Computed properties of Mg2CdZnCu2O6 (Cm)

This crystal was modelled from Mg2CdZn3O6 (Cm; itself made from ZnO by substitution) by replacing 66.7% of the Zn by Cu in an ordered pattern.

VASP relaxed the cell in PBE, with PBE PAW potentials (O, Mg, Cu, Zn, Cd), a 520 eV cutoff, Gaussian smearing of 0.1 eV. A copy was also relaxed with the machine-learned potential MACE-MPA-0.

Computing times, on virtual CPUs of a shared server
Method | k-points | One run
PBE (VASP) | 10×10×4 | 4.9 min on 16 CPUs
MACE-MPA-0 | n/a | under 1 s on 1 CPU
One run is the wall time to compute the 12-atom cell from scratch, at fixed geometry with those k-points, plus any analysis of its bands, orbitals and charges, which differs between methods.

PBE often misses the gap of magnetic compounds like this one. The spins were started parallel, and another order may lie lower.

The crystal is monoclinic (Cm). Its primitive cell in extended XYZ format, in Å:
12
Lattice="0 -3.3944 0 -5.934 1.6972 0.1557 2.1481 0 -7.6655" pbc="T T T"
O -2.671 -1.697 -6.101
O -2.401 0 -0.844
O 0.288 -1.697 -1.168
O -3.837 -1.697 -3.08
O -1.15 0 -3.67
O 0.822 -1.697 -5.613
Mg -0.633 0 -1.717
Mg -2.127 -1.697 -4.151
Cu -3.945 0 -2.105
Cu -3.56 0 -6.689
Zn 0.625 0 -4.598
Cd -0.771 -1.697 -7.232

At 0 K, MACE-MPA-0 finds no imaginary vibration in a supercell of 24 atoms. Its PBE energy of mixing from Mg2CdZn3O6 and Mg2CdCu3O6 in the Cm structure is +16 meV/atom.

Property | Method and value
Formation energy (eV/atom) | PBE gives −1.379, MACE-MPA-0 gives −1.511
Spin moment per atom (μB) | PBE gives 0.17
Volume per atom (Å³) | PBE gives 12.77, MACE-MPA-0 gives 12.83
Bulk modulus (GPa) | MACE-MPA-0 gives 110

It has no band gap in PBE, and the states at the Fermi level are mainly Cu d and O p.